Relaxed structures: AgAl

The amount of Zn in AgAl was varied, by putting it in place of one Al atom (site 3 of 4) in cells of 32 and 8 atoms. In each cell the atoms and the lattice relaxed.

Zn substituting for Al (site 3 of 4) in AgAl (P3m1), 6.25% Zn, relaxed in PBEsol (VASP):
{"group": "P3m1", "cell": {"a": 5.777, "c": 18.057}, "sites": [["Ag", "1a", 0, 0, 0.1307], ["Ag", "1b", "1/3", "2/3", 0.0008], ["Ag", "1c", "2/3", "1/3", 0.3742], ["Ag", "1c", "2/3", "1/3", 0.8709], ["Ag", "3d", 0, 0.5, 0.1307], ["Ag", "3d", 0.1666, 0.3332, 0.3739], ["Ag", "3d", 0.1666, 0.3332, 0.8713], ["Ag", "3d", 0.3333, 0.1666, 0.0008], ["Al", "1b", "1/3", "2/3", 0.2509], ["Al", "1b", "1/3", "2/3", 0.4971], ["Al", "1b", "1/3", "2/3", 0.7514], ["Al", "3d", 0.3321, 0.1661, 0.7506], ["Al", "3d", 0.3323, 0.1662, 0.4978], ["Al", "3d", 0.3334, 0.1667, 0.2509], ["Al", "3d", 0.5004, 0.0007, 0.6241], ["Zn", "1a", 0, 0, 0.6241]]}

Zn substituting for Al (site 3 of 4) in AgAl (P3m1), 25% Zn, relaxed in PBEsol (VASP):
8
Lattice="2.9053 0 0 -1.4527 2.5161 0 0 0 17.6291" pbc="T T T"
Ag 0 1.677 2.316
Al 0 0 4.471
Ag 1.453 0.839 6.678
Al 0 0 8.88
Zn 0 1.677 11
Al 0 0 13.116
Ag 1.453 0.839 15.265
Ag 0 0 17.605

Zn substituting for Al (site 3 of 4) in AgAl (P3m1), 25% Zn, relaxed in r2SCAN (VASP):
8
Lattice="2.9181 0 0 -1.459 2.5271 0 0 0 17.7813" pbc="T T T"
Ag 0 1.685 2.352
Al 0 0 4.531
Ag 1.459 0.842 6.756
Al 0 0 8.973
Zn 0 1.685 11.088
Al 0 0 13.196
Ag 1.459 0.842 15.368
Ag 0 0 17.752
